Sc2AgZn (P4/mmm)

The starting structure is a calculated one from the Alexandria database (agm003186175).

The geometry is from r2SCAN (our DFT code, 500 eV cutoff) under symmetry constraints. Values from PBEsol (our DFT code) follow a separate relaxation.

Computing times, on virtual CPUs of a shared AMD EPYC server
Method | k-points | One run
r2SCAN (our DFT code) | 11×11×5 | 20 s on 1 CPU
PBEsol (our DFT code) | 11×11×5 | 11 s on 1 CPU
SCAN (GPAW) | 11×11×5 | not given
HSE06 (our DFT code) | 9×9×4 | 42 s on 2 CPUs
HSEsol (our DFT code) | 9×9×4 | 41 s on 2 CPUs
One run is the wall time to compute the 4-atom cell from scratch, at fixed geometry with those k-points, plus any analysis of its bands, orbitals and charges, which differs between methods.

The plasma energy is the unscreened one, from the bands' slopes on the Fermi surface, which was sampled on a fine grid of its own, and not on the k-mesh. It is not the plasmon's energy, which is shifted by transitions between bands. Among metals that have been measured, Drude fits to optical data mostly come within 10% of such values for simple and noble metals. They are up to about 40% lower for transition metals and their compounds, and lower still for strongly correlated ones. The mean over directions is a root mean square. The resistivity is only the part that phonons cause in a perfect, ordered crystal, by the Boltzmann equation with harmonic phonons and no thermal expansion. In tests, half of 74 compounds measured 1.1 to 2 times r2SCAN's value, or 1.2 to 2.1 times PBEsol's, in part from their defects. A quarter measured more, carbides often several times as much, and a few about a third less than was computed. The mean over directions is the inverse of the mean conductivity, and is near a polycrystal's value.

Tetragonal, P4/mmm (No. 123), with a = 3.379 Å, c = 6.717 Å
Sc 2g (0, 0, 0.258)
Zn 1d (1/2, 1/2, 1/2)
Ag 1c (1/2, 1/2, 0)

Property | r2SCAN | PBEsol
Formation energy (eV/atom) | −0.358 | −0.350
Volume per atom (Å³) | 19.17 | 18.63
Resistivity from phonons at 300 K (mean over directions), in μΩ cm | 27.0 | 33.3
Drude plasma energy (mean over directions), in eV | 3.97 | 3.57

It has no band gap in r2SCAN, and the states at the Fermi level are mainly Sc d. It has none in HSE06 or HSEsol either.

At 0 K, r2SCAN finds no imaginary vibration in a supercell of 128 atoms.